Relaxed structures: VS2

Biaxial strain was applied to VS2 in the (0001) plane. Positive strain is tensile. The atoms and the rest of the lattice relaxed, so that the only stress is the imposed one.

VS2 (P-3m1), +1.2% biaxial strain in the (0001) plane, relaxed in PBE+D3(BJ) (VASP):
{"group": "P-3m1", "cell": {"a": 3.176, "c": 5.573}, "sites": [["S", "2d", "1/3", "2/3", 0.261], ["V", "1a", 0, 0, 0]]}

VS2 (P-3m1), +2.4% biaxial strain in the (0001) plane, relaxed in PBE+D3(BJ) (VASP):
{"group": "P-3m1", "cell": {"a": 3.214, "c": 5.535}, "sites": [["S", "2d", "1/3", "2/3", 0.2604], ["V", "1a", 0, 0, 0]]}

VS2 (P-3m1), +3.6% biaxial strain in the (0001) plane, relaxed in PBE+D3(BJ) (VASP):
{"group": "P-3m1", "cell": {"a": 3.251, "c": 5.485}, "sites": [["S", "2d", "1/3", "2/3", 0.2602], ["V", "1a", 0, 0, 0]]}

VS2 (P-3m1), +3.6% biaxial strain in the (0001) plane, other dimensions held, relaxed in PBE+D3(BJ) (VASP):
{"group": "P-3m1", "cell": {"a": 3.251, "c": 5.61}, "sites": [["S", "2d", "1/3", "2/3", 0.2552], ["V", "1a", 0, 0, 0]]}
